Tetragonal Fe4CoPdNi2 from first principles

This crystal was built from Fe4CoPtNi2 (P4/mmm; itself made from CoFe by substitution) by replacing Pt by Pd.

PBE: plane-wave DFT (VASP), gave the structure
MACE-MPA-0: machine-learned potential, relaxed for itself

Computing times, on virtual CPUs of a shared server
Method | k-points | One run
PBE (VASP) | 9×9×8 | 2.5 min on 4 CPUs
MACE-MPA-0 | n/a | under 1 s on 1 CPU
One run is the wall time to compute the 8-atom cell from scratch, at fixed geometry with those k-points, plus any analysis of its bands, orbitals and charges, which differs between methods.

A machine-learned potential finds that this structure, once disturbed, distorts and gains at least 54 meV per atom. The density of states is a broadened average over interpolated bands, and can be 20% or more from the value at the Fermi level itself. Bulk Fe4CoPdNi2 was computed with parallel spins. At its relaxed geometry under PBE, one antiparallel start ends about 70 meV per magnetic atom higher, and no other order was tried.

The crystal is tetragonal, P4/mmm (No. 123), with a = 4.284 Å, c = 5.328 Å. Its sites are Fe 4i (0, 1/2, 0.263); Co 1a (0, 0, 0); Ni 1b (0, 0, 1/2), 1d (1/2, 1/2, 1/2); Pd 1c (1/2, 1/2, 0).

Property | Method and value
Formation energy (eV/atom) | PBE gives 0.070, MACE-MPA-0 gives 0.060
Spin moment per atom (μB) | PBE gives 1.84
Volume per atom (Å³) | PBE gives 12.22, MACE-MPA-0 gives 12.37
Density of states at E_F (states/eV per atom) | PBE gives 1.17

It has no band gap in PBE, and the states at the Fermi level are mainly Fe d and Ni d. PBE in the program GPAW has no result, as it didn't converge within the allowed steps.

At 0 K, MACE-MPA-0 finds it unstable against strain. In PBE it is unstable against its elements.